Relaxed structures: TiCo2Sn

Films of TiCo2Sn with (110) faces were cut to different thicknesses. Each has the bulk's composition, and bare surfaces. The in-plane lattice was held at the bulk's, and all atoms relaxed.

TiCo2Sn (P4/mmm), spin-polarized, relaxed in PBEsol:
{"group": "P4/mmm", "cell": {"a": 3.073, "c": 5.815}, "sites": [["Co", "2h", 0.5, 0.5, 0.2705], ["Sn", "1a", 0, 0, 0], ["Ti", "1b", 0, 0, 0.5]]}

The (110) surface of TiCo2Sn (P4/mmm), 4.3 Å film, spin-polarized, relaxed in PBEsol:
8
Lattice="5.8146 0 0 0 4.3464 0 0 0 15.173" pbc="T T F"
Sn 0 2.173 6.146
Ti 2.907 2.173 6.557
Co 1.462 0 6.818
Co 4.352 0 6.818
Co 1.462 2.173 8.355
Co 4.352 2.173 8.355
Ti 2.907 0 8.616
Sn 0 0 9.027

The (110) surface of TiCo2Sn (P4/mmm), 6.5 Å film, spin-polarized, relaxed in PBEsol:
12
Lattice="5.8146 0 0 0 4.3464 0 0 0 17.3461" pbc="T T F"
Sn 0 2.173 6.178
Ti 2.907 2.173 6.594
Co 1.527 0 6.714
Co 4.287 0 6.714
Sn 0 0 8.673
Ti 2.907 0 8.673
Co 1.566 2.173 8.673
Co 4.249 2.173 8.673
Co 1.527 0 10.633
Co 4.287 0 10.633
Ti 2.907 2.173 10.752
Sn 0 2.173 11.168

The (110) surface of TiCo2Sn (P4/mmm), 8.7 Å film, spin-polarized, relaxed in PBEsol:
16
Lattice="5.8146 0 0 0 4.3464 0 0 0 19.5191" pbc="T T F"
Sn 0 2.173 6.18
Ti 2.907 2.173 6.554
Co 1.536 0 6.749
Co 4.279 0 6.749
Co 1.547 2.173 8.554
Co 4.268 2.173 8.554
Sn 0 0 8.724
Ti 2.907 0 8.687
Sn 0 2.173 10.795
Ti 2.907 2.173 10.832
Co 1.547 0 10.965
Co 4.268 0 10.965
Co 1.536 2.173 12.77
Co 4.279 2.173 12.77
Ti 2.907 0 12.965
Sn 0 0 13.339
